Computed properties of BaTiF6 (Cmme)

This crystal was modelled from BaZrF6 (Cmme) by replacing Zr by Ti.

HSE06: hybrid DFT (our DFT code), gave the structure
r2SCAN: meta-GGA DFT (our DFT code), relaxed for itself
SevenNet-l3i5+D3(BJ): machine-learned potential, relaxed for itself

Computing times, on virtual CPUs of a shared AMD EPYC server
Method | k-points | One run
HSE06 (our DFT code) | 4×4×5 | 37 s on 4 CPUs
r2SCAN (our DFT code) | 4×4×5 | 47 s on 1 CPU
r2SCAN+D3(BJ) (our DFT code) | 4×4×5 | 29 s on 1 CPU
SCAN+rVV10 (VASP) | 4×4×5 | not given
N12-SX (VASP) | 2×2×3 | not given
HSE06+BSE (VASP) | 3×3×4 | not given
SevenNet-l3i5+D3(BJ) | n/a | under 1 s on 1 CPU
One run is the wall time to compute the 16-atom cell from scratch, at fixed geometry with those k-points, plus any analysis of its bands, orbitals and charges, which differs between methods. The time of a method with +BSE in its name includes its semilocal bands and screening, but not the run whose gap it borrows.

A machine-learned potential finds that this structure, once disturbed, distorts and gains at least 113 meV per atom.

The crystal is orthorhombic (Cmme). Its primitive cell in extended XYZ format, in Å:
16
Lattice="-6.6587 -0.0527 0 2.4789 -6.1803 0 0 0 5.4075" pbc="T T T"
F -1.45 -3.546 0.8
F -2.73 -2.688 4.608
F 1.839 -5.751 0.8
F -6.019 -0.482 4.608
F -1.817 -5.047 4.131
F -2.363 -1.186 1.277
F -4.453 -4.302 4.131
F 0.273 -1.931 1.277
F -3.98 -3.597 1.277
F -0.2 -2.637 4.131
F -2.29 -5.753 1.277
F -1.89 -0.48 4.131
Ti -3.135 -4.675 0
Ti -1.045 -1.558 0
Ba 0.194 -4.648 2.386
Ba -4.374 -1.585 3.021

Ti has 8 F at 1.87 to 2.18 Å.

Method | Band gap (eV) | Formation energy (eV/atom) | Volume per atom (Å³) | Highest TO phonon at Γ (cm⁻¹)
HSE06 | 6.18 | −3.708 | 13.95 | 587
r2SCAN | 4.54 | −3.849 | 13.83 | 581
SevenNet-l3i5+D3(BJ) | n/a | −3.614 | 14.17 | 569

In HSE06 the gap is direct. Excitons were added by the Bethe-Salpeter equation (HSE06+BSE, in VASP), on PBEsol bands moved rigidly to the gap of HSE06. In tests, such excitons' binding energies lay up to 35% above those of published calculations. The ions are held still. In a polar crystal their screening weakens the real binding, at times severalfold if it is well under 1 eV. The equation's k-mesh and limited bands can put its refractive index 5% off, or 10% near the absorption edge. HSE06's gap is often 1 to 3 eV too narrow in a wide-gap crystal, and about 1 eV in a thin film, which puts the excitons too low by as much, and an index up to 15% too high. In HSE06+BSE, the lowest direct exciton's binding energy is 2.12 eV, the lowest bright exciton's energy is 4.22 eV and the mean refractive index at 589 nm is 1.74. The binding energy counts from the smallest direct gap, and that exciton is dark or weak.

A sample of this composition has been made, with a cell that fits R-3m (Becker et al., 1990).

At 0 K, HSE06 finds it unstable, with imaginary vibration at the zone centre (down to 169i cm⁻¹).